Relaxed structures: In3GaSe4

In In3GaSe4, a fraction x of the In atoms was replaced by Al. Every composition used one cell of 8 atoms with 3 of these sites, and the atoms and the lattice relaxed.

AlIn2GaSe4 (I222), unstable to distortion according to a learned potential, relaxed in PBEsol (VASP):
{"group": "I222", "cell": {"a": 6.433, "b": 7.741, "c": 7.806}, "sites": [["Al", "2d", 0, 0.5, 0], ["Ga", "2a", 0, 0, 0], ["In", "2b", 0, 0.5, 0.5], ["In", "2c", 0, 0, 0.5], ["Se", "8k", 0.2295, 0.1794, 0.8252]]}

Al2InGaSe4 (I222), unstable to distortion according to a learned potential, relaxed in PBEsol (VASP):
{"group": "I222", "cell": {"a": 6.148, "b": 7.786, "c": 7.805}, "sites": [["Al", "2b", 0, 0.5, 0.5], ["Al", "2c", 0, 0, 0.5], ["Ga", "2a", 0, 0, 0], ["In", "2d", 0, 0.5, 0], ["Se", "8k", 0.2477, 0.3298, 0.6698]]}

Al3GaSe4 (I-42m), unstable to distortion according to a learned potential, relaxed in r2SCAN (VASP):
{"group": "I-42m", "cell": {"a": 7.927, "c": 6.054}, "sites": [["Al", "2b", 0, 0, 0.5], ["Al", "4c", 0, 0.5, 0], ["Ga", "2a", 0, 0, 0], ["Se", "8i", 0.1671, 0.1671, 0.2531]]}
